Trigonal Ta2Pt3S4Se6 from first principles

This crystal was built from V2Pt3S4Se6 (P3m1; itself made from PtSe2 by substitution) by replacing V by Ta.

How was it computed?
VASP relaxed the cell in rev-vdW-DF2, with PBE PAW potentials (S, Se, Ta_pv, Pt), a 500 eV cutoff, Gaussian smearing of 0.1 eV. That geometry also served for the hybrid HSE06+D3(BJ) (VASP) and r2SCAN+D3(BJ) (VASP).

Computing times, on virtual CPUs of a shared Intel Xeon server
Method | k-points | One run
rev-vdW-DF2 (VASP) | 11×11×1 | 3.4 min on 16 CPUs
r2SCAN-L (VASP) | 11×11×1 | 8.3 min on 2 CPUs
r2SCAN+D3(BJ) (VASP) | 11×11×1 | 11 min on 2 CPUs
HSE06+D3(BJ) (VASP) | 10×10×1 | 78 min on 16 CPUs
One run is the wall time to compute the 15-atom cell from scratch, at fixed geometry with those k-points, plus any analysis of its bands, orbitals and charges, which differs between methods. HSE06+D3(BJ) (VASP) takes its exact exchange from every second k-point along each axis.

The formation energy's elemental references include the S8 molecule. HSE06+D3(BJ) tends to make a metal's bands too wide and its moments too large, so a GGA is often nearer to measurement. The density of states is a broadened average over interpolated bands, and can be 20% or more from the value at the Fermi level itself.

Where are the atoms?
The crystal is trigonal (P3m1). Its primitive cell in extended XYZ format, in Å:
15
Lattice="1.7948 -3.1087 0 1.7948 3.1087 0 0 0 28.1806" pbc="T T T"
S 1.795 -1.036 9.912
S 1.795 1.036 7.101
S 1.795 1.036 12.787
S 1.795 1.036 23.946
Ta 0 0 5.685
Ta 0 0 11.347
Se 1.795 -1.036 4.055
Se 1.795 1.036 1.119
Se 1.795 -1.036 15.626
Se 1.795 -1.036 21.315
Se 1.795 1.036 18.431
Se 1.795 -1.036 26.497
Pt 0 0 27.89
Pt 0 0 17.029
Pt 0 0 22.706

What does the calculation predict?
Property | Method and value
Formation energy (eV/atom) | rev-vdW-DF2 gives −0.611
Volume per atom (Å³) | rev-vdW-DF2 gives 20.97
Density of states within 0.4 eV of E_F (states/eV per atom) | rev-vdW-DF2 gives 0.35, HSE06+D3(BJ) gives 0.22, r2SCAN+D3(BJ) gives 0.30

It has no band gap in rev-vdW-DF2, and the states at the Fermi level are mainly Ta d. It has none in HSE06+D3(BJ) either.